Tetragonal LuVNO from first principles

The starting structure is a calculated one from the Open Quantum Materials Database.

Structure relaxed by HSE06 in the program VASP. Relaxed separately: r2SCAN (VASP) and the machine-learned potential PET-OMat-S.

Computing times, on virtual CPUs of a shared Intel Xeon server
Method | k-points | One run
HSE06 (VASP) | 3×3×3 | not given
r2SCAN (VASP) | 6×6×6 | not given
TASK (GPAW) | 6×6×6 | 6.8 min on 4 CPUs
PBE0 (VASP) | 3×3×3 | not given
PET-OMat-S | n/a | under 1 s on 1 CPU
PBEsol+DMFT (w2dynamics) | 20×20×14 | not given
One run is the wall time to compute the 8-atom cell from scratch, at fixed geometry with those k-points, plus any analysis of its bands, orbitals and charges, which differs between methods. Semilocal runs correct the energies, forces and stresses of HSE06 (VASP) for a coarse k-mesh, and a single run's time leaves them out. DMFT's k-points and times are for primitive cells, which can have fewer atoms, and one run covers its bands and all the iterations of its loop.

The HSE06 k-mesh is coarse, which can put its gap about 0.1 eV off. Bulk LuVNO was computed with one antiparallel order, which can lower its symmetry. At its relaxed geometry under PBEsol, the parallel order ends about 305 meV per magnetic atom higher, and no other order was tried. That test may not hold for HSE06, which finds much larger moments.

Property | HSE06 | r2SCAN | PET-OMat-S
Band gap (eV) | 1.98 | 1.02 | n/a
Formation energy (eV/atom) | −2.241 | −2.185 | n/a
Volume per atom (Å³) | 11.86 | 11.73 | 12.14
Bulk modulus (GPa) | n/a | n/a | 157

In HSE06 the gap is indirect. PBEsol in the program GPAW disagrees on the band gap, giving 0.12 eV. PBE0 typically makes a semiconductor's gap 0.5 eV too wide. The hybrid PBE0 in the program VASP disagrees on the band gap, giving 2.50 eV. Dynamical mean-field theory (PBEsol+DMFT in w2dynamics; U = 5.8 eV and J = 0.64 eV on V d; a static U of 6 eV on N p and 8 eV on O p; no 4f states) describes the paramagnet at 600 K. Such results depend on U and J, and a gap is typically 0.6 eV off. The paramagnet is an insulator, whose states are 66% V d just below the gap and 66% just above. It has a gap of about 1.3 eV and unscreened d moments of up to 2.8 μB.

At 0 K, PET-OMat-S finds no imaginary vibration in a supercell of 64 atoms.

The crystal is tetragonal (P4/mmm). Its 8-atom cell in JSON:
{"lattice_angstrom": [[0.0, -4.6013, 0.0], [-4.6013, 0.0, 0.0], [-2.3006, -2.3006, -4.4806]], "species": ["N", "N", "O", "O", "V", "V", "Lu", "Lu"], "fractional": [[0.5, 0.0, 0.0], [0.0, 0.5, 0.0], [0.25, 0.25, 0.5], [0.75, 0.75, 0.5], [0.75, 0.25, 0.5], [0.25, 0.75, 0.5], [0.0, 0.0, 0.0], [0.5, 0.5, 0.0]]}